Relaxed structures from a DFT study of Sr on Zn's site in ZnInGaO4 (R3m)

They can include metastable forms and reference structures, such as a clean host or a free molecule. Learned potentials proposed many of the starting structures, and made any amorphous part.

A periodic cell (Ga9In9O36SrZn8), relaxed in r2SCAN:
63
Lattice="-4.966 -8.6013 0 4.966 -8.6013 0 -1.6553 -4.7785 8.5883" pbc="T T T"
Zn -0.012 -11.464 0.036
Zn 0.001 -5.738 0.02
O 1.676 -6.704 0.544
O -1.665 -12.43 0.571
O 1.668 -12.436 0.571
O -3.098 -9.682 0.627
O -0.001 -9.548 0.57
O -1.679 -6.692 0.556
O -0.012 -3.804 0.555
O 0.008 -14.996 0.657
O 3.053 -9.717 0.659
O -0.002 -17.203 2.437
O -0.016 -11.46 2.446
Ga -1.658 -12.423 2.546
Ga 1.643 -12.418 2.512
O -3.301 -11.485 2.545
Ga -0.004 -9.556 2.546
O -1.637 -8.601 2.546
Ga -1.645 -6.707 2.516
Ga 1.66 -6.692 2.532
O 0.011 -5.741 2.476
Ga 0.019 -3.824 2.515
Ga -0.012 -15.253 2.553
O -1.688 -14.323 2.574
O 1.684 -14.334 2.637
O 3.322 -11.497 2.637
Ga -3.279 -9.577 2.552
Ga 3.269 -9.568 2.553
O 1.626 -8.579 2.574
O -4.888 -12.426 4.44
O 1.558 -12.369 4.433
O -1.615 -6.758 4.441
O -1.642 -18.106 4.477
O -3.298 -15.3 4.494
O -0.04 -15.332 4.478
O -1.635 -12.413 4.503
O -0.001 -9.582 4.503
O -3.328 -9.548 4.489
In 1.645 -14.341 5.359
In 3.31 -11.457 5.361
In -3.305 -11.47 5.539
In -1.653 -8.609 5.539
In 0.019 -5.743 5.454
In -0.004 -17.203 5.596
In -1.66 -14.331 5.559
In -0.006 -11.465 5.593
In 1.65 -8.602 5.559
O -1.676 -4.767 6.26
O -1.662 -16.243 6.646
O -3.326 -13.376 6.609
O 0.028 -13.402 6.594
O -4.988 -10.538 6.585
O -1.672 -10.504 6.642
O 1.686 -10.527 6.595
O -3.301 -7.613 6.585
O -0.012 -7.633 6.607
Sr 3.279 -13.367 8.501
Zn -4.941 -10.472 8.537
Zn -3.338 -7.692 8.536
Zn -3.263 -13.39 8.566
Zn -0.061 -13.39 8.551
Zn 1.633 -10.458 8.551
Zn 0.03 -7.688 8.565

A periodic cell (Ga9In9O36SrZn8, charge +2), relaxed in r2SCAN:
63
Lattice="-4.966 -8.6013 0 4.966 -8.6013 0 -1.6553 -4.7785 8.5883" pbc="T T T"
Zn 0.023 -11.481 0.062
Zn 0.052 -5.764 0.07
O 1.775 -6.758 0.52
O 1.695 -12.447 0.585
O -1.747 -12.217 0.611
O -0.226 -9.58 0.611
O -1.662 -6.687 0.566
O -0.005 -3.817 0.567
O -0.028 -14.792 0.691
O 2.864 -9.783 0.692
O -0.043 -17.178 2.29
O -3.362 -11.285 2.433
O -1.839 -8.645 2.434
Ga -0.032 -15.193 2.524
Ga 1.701 -12.45 2.518
O 0.058 -11.5 2.535
Ga 3.209 -9.578 2.525
Ga -1.637 -6.719 2.513
Ga 1.693 -6.711 2.512
O 0.045 -5.758 2.483
Ga 0.036 -3.822 2.513
O -1.718 -14.238 2.57
Ga -1.674 -12.334 2.565
Ga -0.088 -9.584 2.565
O 1.54 -8.594 2.568
O 1.707 -14.347 2.704
O 3.347 -11.507 2.706
Ga -3.456 -9.472 2.837
O -1.582 -18.081 4.444
O -0.029 -15.394 4.444
O -3.156 -15.381 4.464
O -4.849 -12.492 4.481
O -1.618 -12.37 4.498
O -0.029 -9.615 4.498
O -1.538 -6.757 4.481
O 1.763 -12.487 4.584
O -3.333 -9.544 4.66
In 1.668 -14.471 5.301
In 3.434 -11.411 5.299
In 0.217 -5.859 5.403
In -1.563 -14.35 5.546
In 1.714 -8.673 5.546
In 0.053 -11.498 5.609
In 0.011 -17.209 5.731
In -3.243 -11.509 5.666
In -1.585 -8.639 5.666
O -3.149 -13.424 6.59
O 0.161 -13.441 6.632
O -4.98 -10.598 6.608
O 1.789 -10.619 6.631
O 0.12 -7.762 6.59
O -3.244 -7.59 6.609
O -1.62 -16.266 6.677
O -1.596 -10.546 6.698
O -0.989 -5.167 6.92
O -5.351 -14.112 8.284
Sr 2.464 -12.891 8.339
Zn -3.429 -13.348 8.524
Zn -0.086 -7.559 8.524
Zn -3.39 -18.797 8.577
Zn -0.314 -13.47 8.578
Zn -4.934 -10.493 8.563
Zn -3.312 -7.683 8.563

A periodic cell (Ga9In9O36SrZn8, charge +1, atomic moments summing to 0.9 μB), relaxed in r2SCAN:
63
Lattice="-4.966 -8.6013 0 4.966 -8.6013 0 -1.6553 -4.7785 8.5883" pbc="T T T"
Zn -0.005 -11.466 0.043
Zn -0.005 -5.736 0.022
O -1.688 -6.693 0.544
O 1.67 -6.701 0.539
O -0.017 -3.798 0.543
O 0.001 -14.981 0.648
O -1.662 -12.434 0.562
O 1.671 -12.435 0.562
O -3.073 -9.696 0.618
O 3.038 -9.717 0.649
O 0.005 -9.55 0.564
O 0.003 -17.208 2.42
O -0.013 -11.462 2.424
O 0.004 -5.738 2.446
O -1.689 -14.324 2.55
Ga 1.646 -12.42 2.522
O -3.299 -11.491 2.514
O -1.632 -8.602 2.517
Ga -1.648 -6.706 2.523
Ga 1.654 -6.691 2.544
Ga 0.015 -3.824 2.524
Ga -0.013 -15.255 2.563
O 1.681 -14.335 2.618
Ga -1.653 -12.426 2.566
O 3.322 -11.494 2.618
Ga -3.273 -9.579 2.564
Ga 0.001 -9.559 2.567
Ga 3.268 -9.567 2.565
O 1.626 -8.58 2.553
O -4.883 -12.426 4.44
O 1.557 -12.367 4.434
O -1.613 -6.76 4.439
O -1.646 -18.107 4.481
O -3.301 -15.297 4.494
O -0.041 -15.327 4.479
O -1.637 -12.413 4.506
O -3.321 -9.553 4.489
O -0.001 -9.581 4.507
In 1.646 -14.34 5.367
In 3.31 -11.46 5.371
In 0.019 -5.746 5.465
In -0.004 -17.198 5.595
In -1.661 -14.337 5.569
In -3.305 -11.471 5.552
In -0.007 -11.466 5.601
In -1.652 -8.604 5.55
In 1.651 -8.595 5.569
O -1.673 -4.768 6.264
O -3.323 -13.376 6.621
O 0.025 -13.399 6.602
O -4.99 -10.534 6.59
O -1.673 -10.502 6.649
O 1.683 -10.524 6.603
O -3.303 -7.611 6.591
O -0.011 -7.636 6.623
O -1.66 -16.244 6.659
Zn -0.062 -13.381 8.55
Sr 3.285 -13.37 8.494
Zn -4.944 -10.47 8.535
Zn -3.34 -7.689 8.535
Zn -3.257 -13.385 8.571
Zn 1.623 -10.462 8.551
Zn 0.026 -7.693 8.572

A periodic cell (Ga9In9O36SrZn8, charge +2), relaxed in HSE06:
63
Lattice="-4.966 -8.6013 0 4.966 -8.6013 0 -1.6553 -4.7785 8.5883" pbc="T T T"
Zn 0.011 -11.475 0.049
Zn 0.035 -5.754 0.05
O 1.752 -6.746 0.518
O 1.684 -12.441 0.586
O -1.743 -12.236 0.616
O -0.207 -9.576 0.616
O -1.665 -6.688 0.576
O -0.007 -3.816 0.576
O -0.024 -14.819 0.695
O 2.89 -9.773 0.695
O -0.036 -17.182 2.301
Ga -0.035 -15.201 2.527
Ga 1.692 -12.445 2.517
O 0.054 -11.499 2.546
O -3.361 -11.299 2.457
Ga 3.215 -9.571 2.527
O -1.828 -8.641 2.458
Ga -1.647 -6.715 2.521
Ga 1.682 -6.704 2.507
O 0.033 -5.752 2.499
Ga 0.027 -3.816 2.522
O -1.72 -14.246 2.563
Ga -1.674 -12.341 2.57
Ga -0.08 -9.582 2.57
O 1.546 -8.59 2.563
O 1.698 -14.338 2.7
O 3.335 -11.504 2.701
Ga -3.446 -9.479 2.833
O -1.586 -18.072 4.443
O -0.039 -15.393 4.443
O -3.167 -15.374 4.463
O -4.875 -12.486 4.497
O -1.615 -12.378 4.501
O -0.02 -9.614 4.5
O -1.556 -6.736 4.497
O 1.768 -12.489 4.606
O -3.34 -9.539 4.66
In 1.637 -14.473 5.295
In 3.421 -11.382 5.294
In 0.214 -5.857 5.394
In -1.578 -14.354 5.537
In 1.711 -8.657 5.537
In -3.251 -11.506 5.644
In 0.05 -11.496 5.607
In -1.592 -8.633 5.644
In 0.001 -17.203 5.724
O -3.147 -13.407 6.57
O 0.147 -13.443 6.619
O -4.984 -10.588 6.599
O 1.784 -10.606 6.618
O 0.107 -7.772 6.57
O -3.253 -7.591 6.599
O -1.628 -16.261 6.663
O -1.605 -10.54 6.672
O -0.897 -5.218 7
O -5.293 -14.147 8.297
Sr 2.512 -12.919 8.342
Zn -3.396 -13.334 8.503
Zn -0.083 -7.595 8.503
Zn -3.383 -18.825 8.586
Zn -0.287 -13.462 8.587
Zn -4.935 -10.487 8.564
Zn -3.318 -7.686 8.564

A periodic cell (Ga9In9O36SrZn8), relaxed in HSE06:
63
Lattice="-4.966 -8.6013 0 4.966 -8.6013 0 -1.6553 -4.7785 8.5883" pbc="T T T"
Zn -0.011 -11.464 0.03
Zn 0.001 -5.736 0.014
O 1.675 -6.704 0.547
O -1.663 -12.429 0.572
O 1.665 -12.433 0.574
O -3.109 -9.675 0.629
O -0.002 -9.551 0.572
O -1.678 -6.691 0.558
O -0.012 -3.805 0.558
O 0.008 -15.008 0.656
O 3.064 -9.711 0.658
O -0.004 -17.202 2.443
Ga -0.01 -15.25 2.549
Ga -1.659 -12.424 2.545
Ga 1.645 -12.42 2.512
O -3.301 -11.486 2.546
O -0.015 -11.46 2.461
Ga -3.277 -9.577 2.55
Ga -0.003 -9.555 2.545
Ga 3.267 -9.572 2.55
O -1.636 -8.602 2.547
Ga -1.647 -6.707 2.516
Ga 1.658 -6.692 2.533
O 0.01 -5.741 2.485
Ga 0.018 -3.823 2.516
O -1.69 -14.324 2.576
O 1.685 -14.334 2.631
O 3.322 -11.498 2.631
O 1.626 -8.579 2.577
O -4.894 -12.424 4.443
O 1.566 -12.374 4.435
O -1.62 -6.754 4.443
O -1.646 -18.113 4.475
O -3.296 -15.301 4.497
O -0.036 -15.324 4.475
O -1.638 -12.417 4.503
O -3.324 -9.55 4.486
O 0.001 -9.577 4.503
In 1.643 -14.342 5.369
In 3.31 -11.456 5.369
In -3.305 -11.47 5.541
In -1.652 -8.607 5.541
In 0.021 -5.746 5.454
In -0.001 -17.203 5.583
In -1.66 -14.332 5.563
In -0.006 -11.466 5.586
In 1.65 -8.601 5.562
O -1.673 -4.768 6.273
O -1.657 -16.246 6.63
O -3.326 -13.377 6.603
O 0.026 -13.398 6.589
O -4.987 -10.533 6.576
O -1.671 -10.504 6.627
O 1.684 -10.526 6.588
O -3.304 -7.617 6.576
O -0.01 -7.634 6.602
Sr 3.278 -13.366 8.514
Zn -4.943 -10.468 8.537
Zn -3.341 -7.692 8.536
Zn -3.265 -13.389 8.569
Zn -0.062 -13.392 8.554
Zn 1.634 -10.457 8.554
Zn 0.029 -7.685 8.568

A periodic cell (Ga9In9O36SrZn8, charge +1, net moment 1 μB), relaxed in HSE06:
63
Lattice="-4.966 -8.6013 0 4.966 -8.6013 0 -1.6553 -4.7785 8.5883" pbc="T T T"
Zn -0.002 -11.465 0.032
Zn -0.005 -5.736 0.017
O 1.67 -6.701 0.544
O -0.011 -3.798 0.55
O -0.005 -14.992 0.645
O -1.661 -12.425 0.56
O 1.661 -12.429 0.569
O -3.074 -9.697 0.613
O 3.052 -9.706 0.644
O -0.002 -9.555 0.561
O -1.687 -6.696 0.552
O 0.01 -17.209 2.417
O -0.02 -11.46 2.439
Ga 1.646 -12.42 2.527
O -3.294 -11.492 2.51
O -1.63 -8.607 2.515
Ga -1.648 -6.706 2.527
Ga 1.654 -6.691 2.539
O 0.005 -5.738 2.467
Ga 0.015 -3.824 2.527
Ga -0.01 -15.248 2.558
O -1.689 -14.32 2.555
O 1.683 -14.333 2.613
Ga -1.655 -12.427 2.584
O 3.322 -11.496 2.611
Ga -3.267 -9.584 2.575
Ga 0.002 -9.557 2.577
Ga 3.269 -9.572 2.556
O 1.626 -8.582 2.558
O -4.889 -12.419 4.443
O 1.566 -12.373 4.438
O -1.622 -6.76 4.443
O -1.643 -18.113 4.472
O -3.297 -15.3 4.492
O -0.037 -15.327 4.473
O -1.641 -12.416 4.514
O -3.32 -9.555 4.49
O -0.001 -9.577 4.511
In 1.643 -14.343 5.378
In 3.311 -11.456 5.379
In 0.02 -5.746 5.454
In -0.002 -17.202 5.589
In -1.66 -14.337 5.569
In -3.307 -11.47 5.561
In -0.006 -11.466 5.6
In -1.653 -8.606 5.557
In 1.653 -8.598 5.565
O -1.67 -4.77 6.283
O -1.661 -16.246 6.641
O -3.326 -13.382 6.611
O 0.022 -13.4 6.592
O -4.99 -10.53 6.582
O -1.672 -10.503 6.634
O 1.682 -10.52 6.594
O -3.306 -7.617 6.581
O -0.007 -7.634 6.612
Zn -0.06 -13.376 8.546
Sr 3.284 -13.367 8.518
Zn -4.945 -10.465 8.536
Zn 1.616 -10.468 8.547
Zn -3.343 -7.69 8.535
Zn -3.26 -13.373 8.563
Zn 0.014 -7.694 8.562

A periodic cell (Ga9In9O36SrZn8, charge +2), relaxed in DD-RSH-CAM:
63
Lattice="-4.966 -8.6013 0 4.966 -8.6013 0 -1.6553 -4.7785 8.5883" pbc="T T T"
Zn -1.723 -14.068 0.006
Zn 1.39 -8.677 0.006
Zn 0.002 -11.469 0.054
Zn 0.029 -5.751 0.055
O 1.745 -6.742 0.533
O 1.682 -12.439 0.593
O -1.743 -12.25 0.623
O -0.195 -9.569 0.623
O -1.668 -6.687 0.586
O -0.009 -3.813 0.586
O -0.022 -14.837 0.7
O 2.906 -9.765 0.7
O -0.03 -17.185 2.317
Ga -0.036 -15.199 2.531
Ga 1.686 -12.442 2.518
O 0.049 -11.496 2.539
O -3.361 -11.305 2.472
Ga 3.212 -9.571 2.531
O -1.822 -8.638 2.472
Ga -1.651 -6.712 2.525
Ga 1.677 -6.702 2.513
O 0.028 -5.75 2.505
Ga 0.022 -3.814 2.525
O -1.72 -14.251 2.561
Ga -1.671 -12.346 2.568
Ga -0.075 -9.581 2.568
O 1.55 -8.587 2.561
O 1.694 -14.335 2.697
O 3.33 -11.501 2.698
Ga -3.435 -9.485 2.839
O -1.595 -18.069 4.44
O -0.047 -15.387 4.44
O -3.179 -15.367 4.462
O -4.891 -12.483 4.498
O -1.616 -12.376 4.494
O -0.022 -9.614 4.494
O -1.566 -6.724 4.498
O 1.767 -12.488 4.597
O -3.342 -9.539 4.66
In 1.622 -14.469 5.286
In 3.41 -11.372 5.285
In 0.206 -5.852 5.395
In -1.585 -14.35 5.532
In 1.704 -8.654 5.532
In -3.255 -11.504 5.633
In 0.047 -11.495 5.598
In -1.596 -8.631 5.633
In -0.002 -17.201 5.712
O -3.143 -13.397 6.556
O 0.138 -13.438 6.605
O -4.99 -10.582 6.586
O 1.776 -10.601 6.604
O 0.1 -7.781 6.556
O -3.261 -7.589 6.586
O -1.63 -16.26 6.651
O -1.609 -10.538 6.662
O -0.867 -5.235 7.024
O -5.253 -14.169 8.302
Sr 2.573 -12.954 8.366
Zn -3.377 -13.331 8.498
Zn -0.076 -7.613 8.498
Zn -4.939 -10.479 8.565
Zn -3.326 -7.685 8.565

A periodic cell (Ga9In9O36SrZn8), relaxed in DD-RSH-CAM:
63
Lattice="-4.966 -8.6013 0 4.966 -8.6013 0 -1.6553 -4.7785 8.5883" pbc="T T T"
Zn -0.01 -11.465 0.035
Zn 0 -5.736 0.017
O -1.662 -12.429 0.582
O 1.665 -12.433 0.588
O -3.112 -9.673 0.638
O -0.001 -9.552 0.582
O -1.678 -6.691 0.57
O 1.675 -6.703 0.558
O -0.012 -3.804 0.569
O 0.008 -15.018 0.663
O 3.074 -9.705 0.664
O -0.004 -17.202 2.446
Ga -1.66 -12.424 2.547
Ga 1.645 -12.42 2.519
O -3.301 -11.487 2.545
O -0.015 -11.461 2.466
Ga -0.004 -9.555 2.547
O -1.636 -8.601 2.545
Ga -1.648 -6.706 2.521
Ga 1.658 -6.692 2.536
O 0.01 -5.741 2.487
Ga 0.017 -3.823 2.521
Ga -0.01 -15.249 2.551
O -1.689 -14.324 2.574
O 1.683 -14.333 2.627
O 3.321 -11.497 2.627
Ga -3.276 -9.578 2.552
Ga 3.268 -9.572 2.551
O 1.627 -8.579 2.575
O -4.897 -12.422 4.443
O 1.571 -12.377 4.437
O -1.623 -6.752 4.443
O -1.649 -18.118 4.473
O -3.298 -15.3 4.495
O -0.033 -15.32 4.473
O -1.641 -12.417 4.501
O -3.322 -9.552 4.483
O 0 -9.575 4.501
In 1.642 -14.342 5.369
In 3.31 -11.455 5.37
In 0.021 -5.746 5.448
In -3.305 -11.47 5.536
In -1.652 -8.607 5.536
In -0.002 -17.203 5.57
In -1.66 -14.332 5.555
In -0.007 -11.465 5.574
In 1.65 -8.601 5.555
O -1.672 -4.769 6.264
O -1.656 -16.247 6.617
O -3.324 -13.377 6.593
O 0.02 -13.395 6.579
O -4.984 -10.528 6.568
O -1.67 -10.505 6.615
O 1.678 -10.523 6.579
O -3.307 -7.623 6.567
O -0.009 -7.635 6.592
Zn 1.622 -16.292 8.542
Sr 3.283 -13.368 8.515
Zn -4.946 -10.466 8.543
Zn -4.934 -16.286 8.574
Zn -3.263 -13.391 8.574
Zn -0.061 -13.395 8.559
Zn 1.637 -10.456 8.559

A periodic cell (Ga9In9O36SrZn8, charge +1, net moment 1 μB), relaxed in DD-RSH-CAM:
63
Lattice="-4.966 -8.6013 0 4.966 -8.6013 0 -1.6553 -4.7785 8.5883" pbc="T T T"
Zn -0.016 -11.467 0.032
Zn -1.608 -8.644 0.014
Zn -0.008 -5.76 0.019
O -1.688 -12.433 0.632
O 1.658 -12.428 0.581
O 0.006 -9.561 0.59
O -1.697 -6.711 0.558
O 1.667 -6.699 0.563
O -0.003 -3.804 0.588
O -0.001 -15.036 0.655
O -3.1 -9.78 0.737
O 3.103 -9.684 0.651
O 0.003 -17.184 2.446
Ga -0.005 -15.25 2.55
Ga 1.639 -12.421 2.517
O -0.001 -11.46 2.472
Ga 0.005 -9.552 2.55
Ga 3.268 -9.561 2.54
O -1.625 -8.581 2.539
Ga -1.661 -6.701 2.516
Ga 1.657 -6.701 2.528
O -0.008 -5.759 2.482
Ga -0.089 -3.877 2.496
O -1.679 -14.346 2.578
O 1.679 -14.327 2.609
Ga -1.568 -12.481 2.563
O -3.31 -11.481 2.563
O 3.295 -11.492 2.614
Ga -3.279 -9.465 2.605
O 1.631 -8.582 2.572
O -4.83 -12.38 4.379
O 1.571 -12.374 4.438
O -1.633 -6.744 4.44
O -1.635 -18.114 4.461
O -3.298 -15.289 4.481
O -0.027 -15.314 4.477
O -1.68 -12.397 4.479
O -3.318 -9.572 4.485
O -0.009 -9.572 4.495
In 1.647 -14.33 5.38
In 3.308 -11.436 5.372
In 0.024 -5.738 5.412
In -1.65 -8.597 5.536
In 1.652 -8.596 5.534
In -0.006 -17.191 5.583
In -1.665 -14.335 5.562
In -3.303 -11.467 5.625
In -0.005 -11.457 5.573
O -1.636 -4.743 6.24
O -1.669 -16.247 6.617
O -3.347 -13.389 6.61
O 0.005 -13.384 6.568
O -4.991 -10.524 6.566
O -1.662 -10.494 6.622
O 1.675 -10.504 6.574
O -3.3 -7.619 6.566
O -0.008 -7.625 6.575
Zn 0.005 -19.064 8.548
Zn 1.609 -16.279 8.539
Zn 0.029 -7.731 8.51
Sr -1.626 -4.789 8.498
Zn -0.053 -13.391 8.558
Zn 1.634 -10.472 8.556
